Relaxed structures: GaSe

Biaxial strain was applied to GaSe in the (11-20) plane. Positive strain is tensile. The atoms and the rest of the lattice relaxed, so that the only stress is the imposed one.

GaSe (P63/mmc), relaxed in PBE (VASP):
{"group": "P6_3/mmc", "cell": {"a": 3.836, "c": 6.767}, "sites": [["Ga", "2a", 0, 0, 0], ["Se", "2c", "1/3", "2/3", 0.25]]}

GaSe (P63/mmc), relaxed in LDA (GPAW):
{"group": "P6_3/mmc", "cell": {"a": 3.712, "c": 6.61}, "sites": [["Ga", "2a", 0, 0, 0], ["Se", "2c", "1/3", "2/3", 0.25]]}

GaSe (P63/mmc), relaxed in rev-vdW-DF2 (CP2K):
{"group": "P6_3/mmc", "cell": {"a": 3.833, "c": 6.785}, "sites": [["Ga", "2a", 0, 0, 0], ["Se", "2c", "1/3", "2/3", 0.25]]}

GaSe (P63/mmc), +1% biaxial strain in the (11-20) plane, relaxed in PBE (VASP):
{"group": "Cmcm", "cell": {"a": 3.811, "b": 6.711, "c": 6.835}, "sites": [["Ga", "4a", 0, 0, 0], ["Se", "4c", 0, 0.3319, 0.25]]}

GaSe (P63/mmc), +1% biaxial strain in the (11-20) plane, relaxed in LDA (GPAW):
{"group": "Cmcm", "cell": {"a": 3.683, "b": 6.493, "c": 6.676}, "sites": [["Ga", "4a", 0, 0, 0], ["Se", "4c", 0, 0.3311, 0.25]]}

GaSe (P63/mmc), +1% biaxial strain in the (11-20) plane, relaxed in rev-vdW-DF2 (CP2K):
{"group": "Cmcm", "cell": {"a": 3.808, "b": 6.706, "c": 6.853}, "sites": [["Ga", "4a", 0, 0, 0], ["Se", "4c", 0, 0.3316, 0.25]]}

GaSe (P63/mmc), +2% biaxial strain in the (11-20) plane, relaxed in PBE (VASP):
{"group": "Cmcm", "cell": {"a": 3.789, "b": 6.777, "c": 6.903}, "sites": [["Ga", "4a", 0, 0, 0], ["Se", "4c", 0, 0.331, 0.25]]}

GaSe (P63/mmc), +2% biaxial strain in the (11-20) plane, relaxed in LDA (GPAW):
{"group": "Cmcm", "cell": {"a": 3.659, "b": 6.558, "c": 6.742}, "sites": [["Ga", "4a", 0, 0, 0], ["Se", "4c", 0, 0.3297, 0.25]]}

GaSe (P63/mmc), +2% biaxial strain in the (11-20) plane, relaxed in rev-vdW-DF2 (CP2K):
{"group": "Cmcm", "cell": {"a": 3.786, "b": 6.772, "c": 6.921}, "sites": [["Ga", "4a", 0, 0, 0], ["Se", "4c", 0, 0.3306, 0.25]]}

GaSe (P63/mmc), +3% biaxial strain in the (11-20) plane, relaxed in PBE (VASP):
{"group": "Cmcm", "cell": {"a": 3.77, "b": 6.844, "c": 6.97}, "sites": [["Ga", "4a", 0, 0, 0], ["Se", "4c", 0, 0.3309, 0.25]]}

GaSe (P63/mmc), +3% biaxial strain in the (11-20) plane, relaxed in LDA (GPAW):
{"group": "Cmcm", "cell": {"a": 3.639, "b": 6.622, "c": 6.809}, "sites": [["Ga", "4a", 0, 0, 0], ["Se", "4c", 0, 0.3289, 0.25]]}

GaSe (P63/mmc), +3% biaxial strain in the (11-20) plane, relaxed in rev-vdW-DF2 (CP2K):
{"group": "Cmcm", "cell": {"a": 3.767, "b": 6.838, "c": 6.989}, "sites": [["Ga", "4a", 0, 0, 0], ["Se", "4c", 0, 0.3302, 0.25]]}

GaSe (P63/mmc), +3% biaxial strain in the (11-20) plane, other dimensions held, relaxed in PBE (VASP):
{"group": "Cmcm", "cell": {"a": 3.836, "b": 6.844, "c": 6.97}, "sites": [["Ga", "4a", 0, 0, 0], ["Se", "4c", 0, 0.3321, 0.25]]}

GaSe (P63/mmc), +3% biaxial strain in the (11-20) plane, other dimensions held, relaxed in LDA (GPAW):
{"group": "Cmcm", "cell": {"a": 3.712, "b": 6.622, "c": 6.809}, "sites": [["Ga", "4a", 0, 0, 0], ["Se", "4c", 0, 0.3308, 0.25]]}

GaSe (P63/mmc), +3% biaxial strain in the (11-20) plane, other dimensions held, relaxed in rev-vdW-DF2 (CP2K):
{"group": "Cmcm", "cell": {"a": 3.833, "b": 6.838, "c": 6.989}, "sites": [["Ga", "4a", 0, 0, 0], ["Se", "4c", 0, 0.3315, 0.25]]}
